Crystal record: PbAgOF (P4/nmm)

This crystal was built from BaCuOF (P4/nmm; itself made from BaCuSF by substitution) by replacing Ba by Pb, then replacing Cu by Ag.

We optimised the atoms and lattice with plane-wave PBE in VASP, keeping the symmetry. For comparison we relaxed it with the machine-learned potential SevenNet-l3i5.

Computing times, on virtual CPUs of a shared server
Method | k-points | One run
PBE (VASP) | 10×10×5 | 2.9 min on 4 CPUs
SevenNet-l3i5 | n/a | under 1 s on 1 CPU
One run is the wall time to compute the 8-atom cell from scratch, at fixed geometry with those k-points, plus any analysis of its bands, orbitals and charges, which differs between methods.

A machine-learned potential finds that this structure, once disturbed, distorts and gains at least 192 meV per atom. Spin-orbit coupling is left out of the properties listed below, though the crystal holds Pb. In PBE, the conduction edge lies off the points of symmetry and was only roughly located, which at times puts the electron mass 10% or more off.

The crystal is tetragonal (P4/nmm). Its primitive cell in JSON:
{"lattice_angstrom": [[3.8482, 0.0, 0.0], [0.0, 3.8482, 0.0], [0.0, 0.0, 8.6595]], "species": ["O", "O", "F", "F", "Ag", "Ag", "Pb", "Pb"], "fractional": [[0.0, 0.5, 0.3121], [0.5, 0.0, 0.6879], [0.5, 0.5, 0.0], [0.0, 0.0, 0.0], [0.5, 0.5, 0.5], [0.0, 0.0, 0.5], [0.0, 0.5, 0.8134], [0.5, 0.0, 0.1866]]}

Pb has 4 F at 2.51 Å.

At 0 K, SevenNet-l3i5 finds it unstable, with imaginary vibration at the zone centre (down to 133i cm⁻¹).

Method | Band gap (eV) | Formation energy (eV/atom) | Volume per atom (Å³) | Harmonic-mean electron mass (m_e)
PBE | 0.99 | −0.963 | 16.03 | 0.500
SevenNet-l3i5 | n/a | −0.998 | 15.98 | n/a

In PBE the gap is direct; the valence edge is mainly O p and Ag d; the conduction edge is mainly Ag s, O p and Pb p.